Relaxed structures: ZrTiSe3Te

In a sheet of ZrTiSe3Te, every Ti atom was replaced by V, Sn, Hf or Pt. Each began in the structure of ZrTiSe3Te, and the atoms and the in-plane lattice relaxed within its symmetry.

A sheet of ZrVSe3Te, spin-polarized, relaxed in PBEsol:
6
Lattice="3.534 0 0 0 6.1982 0 0 0 16.4918" pbc="T T F"
Se 0 4.233 6.469
Se 1.767 0.924 6.619
Zr 1.767 3.153 8.039
V 0 6.173 8.115
Se 1.767 5.25 9.654
Te 0 1.96 10.002

A sheet of ZrSnSe3Te, relaxed in PBEsol:
6
Lattice="3.7367 0 0 0 6.8272 0 0 0 16.5639" pbc="T T F"
Se 0 4.623 6.471
Se 1.868 1.079 6.707
Zr 1.868 3.467 7.849
Sn 0 0.027 8.389
Se 1.868 5.42 9.742
Te 0 2.452 9.945

A sheet of ZrHfSe3Te, relaxed in PBEsol:
6
Lattice="3.7472 0 0 0 6.5271 0 0 0 16.577" pbc="T T F"
Se 1.874 1.087 6.608
Se 0 4.363 6.573
Zr 1.874 3.288 8.112
Hf 0 6.495 8.135
Se 1.874 5.457 9.7
Te 0 2.155 10.011

A sheet of ZrPtSe3Te, relaxed in PBEsol:
6
Lattice="3.7255 0 0 0 6.1793 0 0 0 16.5213" pbc="T T F"
Se 0 4.152 6.308
Se 1.863 0.871 6.925
Zr 1.863 3.435 7.969
Pt 0 5.968 8.227
Te 0 1.996 9.744
Se 1.863 5.205 9.809

A sheet of ZrSnSe3Te, held on the lattice of ZrTiSe3Te, relaxed in PBEsol:
6
Lattice="3.6162 0 0 0 6.3525 0 0 0 16.483" pbc="T T F"
Se 0 4.269 6.386
Se 1.808 1.013 6.568
Zr 1.808 3.242 7.915
Sn 0 0.004 8.284
Se 1.808 5.105 9.832
Te 0 2.248 10.018
